Relaxed structures: AgAl6

In AgAl6, one Ag atom in 4 was replaced by Li, Cd or Pb. All runs used one cell of 28 atoms, in which the atoms and the lattice relaxed.

AgAl6 (R-3m), relaxed in r2SCAN (our DFT code):
{"group": "R-3m", "cell": {"a": 2.864, "c": 47.645}, "sites": [["Ag", "3a", 0, 0, 0], ["Al", "6c", 0, 0, 0.1426], ["Al", "6c", 0, 0, 0.2856], ["Al", "6c", 0, 0, 0.4285]]}

AgAl6 (R-3m), relaxed in PBEsol (our DFT code):
{"group": "R-3m", "cell": {"a": 2.877, "c": 47.5}, "sites": [["Ag", "3a", 0, 0, 0], ["Al", "6c", 0, 0, 0.1424], ["Al", "6c", 0, 0, 0.2863], ["Al", "6c", 0, 0, 0.428]]}

AgAl6 (R-3m), relaxed in SOGGA (VASP):
{"group": "R-3m", "cell": {"a": 2.865, "c": 47.491}, "sites": [["Ag", "3a", 0, 0, 0], ["Al", "6c", 0, 0, 0.1425], ["Al", "6c", 0, 0, 0.2863], ["Al", "6c", 0, 0, 0.428]]}

AgAl6 (R-3m), relaxed in r2SCAN+SOC (our DFT code):
{"group": "R-3m", "cell": {"a": 2.864, "c": 47.642}, "sites": [["Ag", "3a", 0, 0, 0], ["Al", "6c", 0, 0, 0.1426], ["Al", "6c", 0, 0, 0.2856], ["Al", "6c", 0, 0, 0.4285]]}

AgAl6 (R-3m), relaxed in HSE06 (our DFT code):
{"group": "R-3m", "cell": {"a": 2.891, "c": 47.747}, "sites": [["Ag", "3a", 0, 0, 0], ["Al", "6c", 0, 0, 0.1425], ["Al", "6c", 0, 0, 0.2857], ["Al", "6c", 0, 0, 0.4283]]}

AgAl6 (R-3m), relaxed in HSEsol (our DFT code):
{"group": "R-3m", "cell": {"a": 2.873, "c": 47.424}, "sites": [["Ag", "3a", 0, 0, 0], ["Al", "6c", 0, 0, 0.1424], ["Al", "6c", 0, 0, 0.2861], ["Al", "6c", 0, 0, 0.4281]]}

AgAl6 (R-3m), relaxed in optB88-vdW (CP2K):
{"group": "R-3m", "cell": {"a": 2.924, "c": 47.981}, "sites": [["Ag", "3a", 0, 0, 0], ["Al", "6c", 0, 0, 0.1426], ["Al", "6c", 0, 0, 0.2852], ["Al", "6c", 0, 0, 0.4285]]}

Li substituting for Ag in AgAl6 (R-3m), 1 in 4, relaxed in r2SCAN (our DFT code):
{"group": "R-3m", "cell": {"a": 5.703, "c": 47.751}, "sites": [["Ag", "9e", 0, 0.5, 0], ["Al", "6c", 0, 0, 0.1428], ["Al", "6c", 0, 0, 0.2864], ["Al", "6c", 0, 0, 0.4281], ["Al", "18h", 0.0008, 0.5004, 0.1426], ["Al", "18h", 0.0009, 0.5005, 0.4286], ["Al", "18h", 0.0021, 0.5011, 0.7144], ["Li", "3a", 0, 0, 0]]}

Li substituting for Ag in AgAl6 (R-3m), 1 in 4, relaxed in PBEsol (our DFT code):
{"group": "R-3m", "cell": {"a": 5.728, "c": 47.66}, "sites": [["Ag", "9e", 0, 0.5, 0], ["Al", "6c", 0, 0, 0.1426], ["Al", "6c", 0, 0, 0.2869], ["Al", "6c", 0, 0, 0.4276], ["Al", "18h", 0.0007, 0.5004, 0.4282], ["Al", "18h", 0.001, 0.5005, 0.1424], ["Al", "18h", 0.0023, 0.5012, 0.7138], ["Li", "3a", 0, 0, 0]]}

Li substituting for Ag in AgAl6 (R-3m), 1 in 4, relaxed in SOGGA (VASP):
{"group": "R-3m", "cell": {"a": 5.708, "c": 47.601}, "sites": [["Ag", "9e", 0, 0.5, 0], ["Al", "6c", 0, 0, 0.1426], ["Al", "6c", 0, 0, 0.2869], ["Al", "6c", 0, 0, 0.4277], ["Al", "18h", 0.0007, 0.5003, 0.4282], ["Al", "18h", 0.0009, 0.5004, 0.1424], ["Al", "18h", 0.002, 0.501, 0.7137], ["Li", "3a", 0, 0, 0]]}

Li substituting for Ag in AgAl6 (R-3m), 1 in 4, relaxed in r2SCAN+SOC (our DFT code):
{"group": "R-3m", "cell": {"a": 5.702, "c": 47.753}, "sites": [["Ag", "9e", 0, 0.5, 0], ["Al", "6c", 0, 0, 0.1428], ["Al", "6c", 0, 0, 0.2864], ["Al", "6c", 0, 0, 0.4281], ["Al", "18h", 0.0008, 0.5004, 0.4286], ["Al", "18h", 0.0008, 0.5004, 0.1426], ["Al", "18h", 0.0021, 0.5011, 0.7144], ["Li", "3a", 0, 0, 0]]}

Li substituting for Ag in AgAl6 (R-3m), 1 in 4, relaxed in HSE06 (our DFT code):
{"group": "R-3m", "cell": {"a": 5.751, "c": 47.929}, "sites": [["Ag", "9e", 0, 0.5, 0], ["Al", "6c", 0, 0, 0.1427], ["Al", "6c", 0, 0, 0.2864], ["Al", "6c", 0, 0, 0.4279], ["Al", "18h", 0.0008, 0.5004, 0.4285], ["Al", "18h", 0.0011, 0.5006, 0.1425], ["Al", "18h", 0.003, 0.5015, 0.7143], ["Li", "3a", 0, 0, 0]]}

Cd substituting for Ag in AgAl6 (R-3m), 1 in 4, relaxed in r2SCAN (our DFT code):
{"group": "R-3m", "cell": {"a": 5.716, "c": 48.359}, "sites": [["Ag", "9e", 0, 0.5, 0], ["Al", "6c", 0, 0, 0.1429], ["Al", "6c", 0, 0, 0.2852], ["Al", "6c", 0, 0, 0.4296], ["Al", "18h", 0.0004, 0.5002, 0.857], ["Al", "18h", 0.001, 0.5005, 0.4293], ["Al", "18h", 0.0031, 0.5015, 0.284], ["Cd", "3a", 0, 0, 0]]}

Cd substituting for Ag in AgAl6 (R-3m), 1 in 4, relaxed in PBEsol (our DFT code):
{"group": "R-3m", "cell": {"a": 5.743, "c": 48.193}, "sites": [["Ag", "9e", 0, 0.5, 0], ["Al", "6c", 0, 0, 0.1427], ["Al", "6c", 0, 0, 0.286], ["Al", "6c", 0, 0, 0.4292], ["Al", "18h", 0.0004, 0.5002, 0.8572], ["Al", "18h", 0.0012, 0.5006, 0.4288], ["Al", "18h", 0.0036, 0.5018, 0.2847], ["Cd", "3a", 0, 0, 0]]}

Cd substituting for Ag in AgAl6 (R-3m), 1 in 4, relaxed in SOGGA (VASP):
{"group": "R-3m", "cell": {"a": 5.723, "c": 48.127}, "sites": [["Ag", "9e", 0, 0.5, 0], ["Al", "6c", 0, 0, 0.1427], ["Al", "6c", 0, 0, 0.286], ["Al", "6c", 0, 0, 0.4291], ["Al", "18h", 0.0004, 0.5002, 0.8572], ["Al", "18h", 0.0011, 0.5005, 0.4287], ["Al", "18h", 0.0035, 0.5018, 0.2848], ["Cd", "3a", 0, 0, 0]]}

Cd substituting for Ag in AgAl6 (R-3m), 1 in 4, relaxed in r2SCAN+SOC (our DFT code):
{"group": "R-3m", "cell": {"a": 5.715, "c": 48.35}, "sites": [["Ag", "9e", 0, 0.5, 0], ["Al", "6c", 0, 0, 0.1429], ["Al", "6c", 0, 0, 0.2853], ["Al", "6c", 0, 0, 0.4295], ["Al", "18h", 0.0003, 0.5001, 0.857], ["Al", "18h", 0.001, 0.5005, 0.4292], ["Al", "18h", 0.0031, 0.5015, 0.2841], ["Cd", "3a", 0, 0, 0]]}

Cd substituting for Ag in AgAl6 (R-3m), 1 in 4, relaxed in HSE06 (our DFT code):
{"group": "R-3m", "cell": {"a": 5.764, "c": 48.605}, "sites": [["Ag", "9e", 0, 0.5, 0], ["Al", "6c", 0, 0, 0.1428], ["Al", "6c", 0, 0, 0.2852], ["Al", "6c", 0, 0, 0.4295], ["Al", "18h", 0.0003, 0.5002, 0.8571], ["Al", "18h", 0.0012, 0.5006, 0.4292], ["Al", "18h", 0.0033, 0.5017, 0.284], ["Cd", "3a", 0, 0, 0]]}

Pb substituting for Ag in AgAl6 (R-3m), 1 in 4, relaxed in r2SCAN (our DFT code):
{"group": "R-3m", "cell": {"a": 5.752, "c": 48.867}, "sites": [["Ag", "9e", 0, 0.5, 0], ["Al", "6c", 0, 0, 0.143], ["Al", "6c", 0, 0, 0.2849], ["Al", "6c", 0, 0, 0.431], ["Al", "18h", 0.0007, 0.5003, 0.8565], ["Al", "18h", 0.0027, 0.5014, 0.4301], ["Al", "18h", 0.0073, 0.5036, 0.282], ["Pb", "3a", 0, 0, 0]]}

Pb substituting for Ag in AgAl6 (R-3m), 1 in 4, relaxed in PBEsol (our DFT code):
{"group": "R-3m", "cell": {"a": 5.78, "c": 48.693}, "sites": [["Ag", "9e", 0, 0.5, 0], ["Al", "6c", 0, 0, 0.1428], ["Al", "6c", 0, 0, 0.286], ["Al", "6c", 0, 0, 0.4305], ["Al", "18h", 0.0011, 0.5005, 0.8567], ["Al", "18h", 0.003, 0.5015, 0.4295], ["Al", "18h", 0.0085, 0.5042, 0.2827], ["Pb", "3a", 0, 0, 0]]}

Pb substituting for Ag in AgAl6 (R-3m), 1 in 4, relaxed in SOGGA (VASP):
{"group": "R-3m", "cell": {"a": 5.758, "c": 48.588}, "sites": [["Ag", "9e", 0, 0.5, 0], ["Al", "6c", 0, 0, 0.1428], ["Al", "6c", 0, 0, 0.286], ["Al", "6c", 0, 0, 0.4304], ["Al", "18h", 0.0009, 0.5005, 0.8567], ["Al", "18h", 0.0028, 0.5014, 0.4295], ["Al", "18h", 0.0079, 0.504, 0.2829], ["Pb", "3a", 0, 0, 0]]}

Pb substituting for Ag in AgAl6 (R-3m), 1 in 4, relaxed in r2SCAN+SOC (our DFT code):
{"group": "R-3m", "cell": {"a": 5.75, "c": 48.842}, "sites": [["Ag", "9e", 0, 0.5, 0], ["Al", "6c", 0, 0, 0.143], ["Al", "6c", 0, 0, 0.2849], ["Al", "6c", 0, 0, 0.4309], ["Al", "18h", 0.0006, 0.5003, 0.8566], ["Al", "18h", 0.0027, 0.5013, 0.4301], ["Al", "18h", 0.0072, 0.5036, 0.282], ["Pb", "3a", 0, 0, 0]]}

Pb substituting for Ag in AgAl6 (R-3m), 1 in 4, relaxed in HSE06 (our DFT code):
{"group": "R-3m", "cell": {"a": 5.796, "c": 49.123}, "sites": [["Ag", "9e", 0, 0.5, 0], ["Al", "6c", 0, 0, 0.1429], ["Al", "6c", 0, 0, 0.285], ["Al", "6c", 0, 0, 0.431], ["Al", "18h", 0.0009, 0.5004, 0.8565], ["Al", "18h", 0.0031, 0.5016, 0.4301], ["Al", "18h", 0.0077, 0.5039, 0.2819], ["Pb", "3a", 0, 0, 0]]}

Pb substituting for Ag in AgAl6 (R-3m), 1 in 4, relaxed in HSEsol (our DFT code):
{"group": "R-3m", "cell": {"a": 5.763, "c": 48.721}, "sites": [["Ag", "9e", 0, 0.5, 0], ["Al", "6c", 0, 0, 0.1428], ["Al", "6c", 0, 0, 0.2856], ["Al", "6c", 0, 0, 0.4307], ["Al", "18h", 0.0009, 0.5005, 0.8567], ["Al", "18h", 0.0029, 0.5015, 0.4297], ["Al", "18h", 0.008, 0.504, 0.2824], ["Pb", "3a", 0, 0, 0]]}

Pb substituting for Ag in AgAl6 (R-3m), 1 in 4, relaxed in optB88-vdW (CP2K):
{"group": "R-3m", "cell": {"a": 5.865, "c": 49.676}, "sites": [["Ag", "9e", 0, 0.5, 0], ["Al", "6c", 0, 0, 0.1428], ["Al", "6c", 0, 0, 0.2848], ["Al", "6c", 0, 0, 0.4319], ["Al", "18h", 0.0017, 0.5008, 0.8563], ["Al", "18h", 0.0047, 0.5023, 0.4306], ["Al", "18h", 0.0092, 0.5046, 0.2809], ["Pb", "3a", 0, 0, 0]]}
